Relaxed structures: ScYAlN3

In ScYAlN3, one Y atom in 4 was replaced by Zn, Cd or Pb. All runs used one cell of 24 atoms, in which the atoms and the lattice relaxed.

Zn substituting for Y in ScYAlN3 (P3m1), 1 in 4, relaxed in LDA (VASP):
{"group": "P3m1", "cell": {"a": 6.226, "c": 7.655}, "sites": [["Al", "1c", "2/3", "1/3", 0.6779], ["Al", "3d", 0.1616, 0.3231, 0.6686], ["N", "1a", 0, 0, 0.8224], ["N", "1b", "1/3", "2/3", 0.5319], ["N", "1c", "2/3", "1/3", 0.1544], ["N", "3d", 0.1671, 0.3341, 0.1511], ["N", "3d", 0.3269, 0.1634, 0.5333], ["N", "3d", 0.5012, 0.0024, 0.8197], ["Sc", "1b", "1/3", "2/3", 0.9848], ["Sc", "3d", 0.3321, 0.166, 0.988], ["Y", "3d", 0.5002, 0.0004, 0.3463], ["Zn", "1a", 0, 0, 0.3077]]}

Cd substituting for Y in ScYAlN3 (P3m1), 1 in 4, spin-polarized, relaxed in LDA (VASP):
{"group": "P3m1", "cell": {"a": 6.26, "c": 7.698}, "sites": [["Al", "1c", "2/3", "1/3", 0.6772], ["Al", "3d", 0.1631, 0.3263, 0.6707], ["Cd", "1a", 0, 0, 0.327], ["N", "1a", 0, 0, 0.8229], ["N", "1b", "1/3", "2/3", 0.53], ["N", "1c", "2/3", "1/3", 0.155], ["N", "3d", 0.1716, 0.3432, 0.1453], ["N", "3d", 0.332, 0.166, 0.5368], ["N", "3d", 0.5012, 0.0024, 0.8187], ["Sc", "1b", "1/3", "2/3", 0.9828], ["Sc", "3d", 0.3321, 0.1661, 0.9866], ["Y", "3d", 0.0002, 0.5001, 0.3437]]}

Pb substituting for Y in ScYAlN3 (P3m1), 1 in 4, spin-polarized, relaxed in LDA (VASP):
{"group": "P3m1", "cell": {"a": 6.291, "c": 7.75}, "sites": [["Al", "1c", "2/3", "1/3", 0.678], ["Al", "3d", 0.1654, 0.3307, 0.6739], ["N", "1a", 0, 0, 0.8221], ["N", "1b", "1/3", "2/3", 0.5289], ["N", "1c", "2/3", "1/3", 0.1557], ["N", "3d", 0.1713, 0.3426, 0.1438], ["N", "3d", 0.3363, 0.1681, 0.5397], ["N", "3d", 0.5004, 0.0007, 0.8187], ["Pb", "1a", 0, 0, 0.3306], ["Sc", "1b", "1/3", "2/3", 0.9816], ["Sc", "3d", 0.3338, 0.1669, 0.9826], ["Y", "3d", 0, 0.5, 0.3423]]}
